Relaxed structures: Mg2CdHg2S2Te3

Films of Mg2CdHg2S2Te3 with (010) faces were cut to different thicknesses. Each has the bulk's composition, and bare surfaces. Indices refer to the conventional cell of the ordered crystal (Cm). The in-plane lattice was held at the bulk's, and all atoms relaxed.

The (010) surface of Mg2CdHg2S2Te3 (Cm), 4.4 Å film, relaxed in LDA:
20
Lattice="21.8764 -0.0003 0 -0.0351 6.0012 0 0 0 15.1752" pbc="T T F"
Te 17.602 4.218 5.961
Te 12.993 4.262 6.011
Te 4.358 4.317 6.24
S -0.019 4.204 6.516
S 8.694 4.281 6.618
Mg 15.31 3.321 7.114
Hg 10.801 3.168 7.225
Mg 19.821 3.179 7.175
Cd 2.089 3.292 7.376
Hg 6.575 3.266 7.455
Hg 17.531 0.265 7.72
Cd 13.044 0.291 7.799
Mg 8.9 0.178 8.001
Hg 21.757 0.167 7.951
Mg 4.39 0.32 8.061
S 19.65 1.28 8.557
S 10.937 1.203 8.659
Te 15.313 1.316 8.935
Te 6.681 1.218 9.214
Te 2.073 1.261 9.164

The (010) surface of Mg2CdHg2S2Te3 (Cm), 6.5 Å film, relaxed in LDA:
30
Lattice="21.8764 -0.0003 0 -0.0351 6.0012 0 0 0 17.3504" pbc="T T F"
Te 12.985 4.53 6.205
Te 17.681 4.472 6.151
Te 4.298 4.647 6.173
S 21.699 4.362 6.486
S 8.809 4.486 6.593
Mg 15.322 3.292 6.816
Cd 2.02 3.378 6.914
Mg 19.826 2.987 6.966
Hg 6.602 3.476 6.975
Hg 10.811 3.15 7.071
S 10.917 1.23 8.675
Te 2.019 1.281 8.675
Te 6.684 1.292 8.675
Te 15.391 1.318 8.675
S 19.691 1.311 8.675
Hg 17.636 5.547 8.675
Hg 21.591 5.59 8.675
Mg 8.943 5.726 8.675
Mg 4.327 5.847 8.675
Cd 12.998 5.818 8.675
Hg 10.811 3.15 10.279
Mg 19.826 2.987 10.384
Cd 2.02 3.378 10.436
Hg 6.602 3.476 10.375
Mg 15.322 3.292 10.534
S 8.809 4.486 10.758
S 21.699 4.362 10.864
Te 12.985 4.53 11.146
Te 17.681 4.472 11.2
Te 4.298 4.647 11.178

The (010) surface of Mg2CdHg2S2Te3 (Cm), 8.7 Å film, relaxed in LDA:
40
Lattice="21.8764 -0.0003 0 -0.0351 6.0012 0 0 0 19.5256" pbc="T T F"
Te 4.311 4.554 6.044
Te 12.908 4.466 6.09
Te 17.693 4.48 6.098
S 21.723 4.346 6.543
S 8.829 4.454 6.572
Cd 2.05 3.413 7.049
Hg 6.613 3.489 7.015
Mg 15.308 3.493 6.957
Hg 10.807 3.125 7.214
Mg 19.793 3.146 7.23
Mg 4.373 5.888 8.429
Cd 12.913 5.978 8.383
Hg 21.67 5.831 8.517
Hg 17.575 5.862 8.456
Mg 8.946 5.71 8.601
Te 6.718 1.326 8.715
Te 15.3 1.435 8.733
S 10.845 1.277 8.824
Te 2.116 1.358 8.83
S 19.712 1.381 8.842
S 21.766 4.278 10.701
S 8.756 4.382 10.684
Te 13.036 4.358 10.696
Te 17.638 4.327 10.81
Te 4.344 4.436 10.793
Mg 19.901 2.709 10.925
Hg 10.749 2.831 11.008
Hg 6.655 2.861 11.069
Mg 15.328 2.887 11.097
Cd 1.992 2.978 11.143
Mg 8.872 0.146 12.296
Hg 21.763 0.124 12.311
Cd 13.005 0.413 12.476
Hg 17.569 0.488 12.511
Mg 4.387 0.492 12.569
S 10.802 1.345 12.983
S 19.785 1.453 12.954
Te 1.988 1.466 13.435
Te 6.773 1.479 13.428
Te 15.267 1.553 13.482
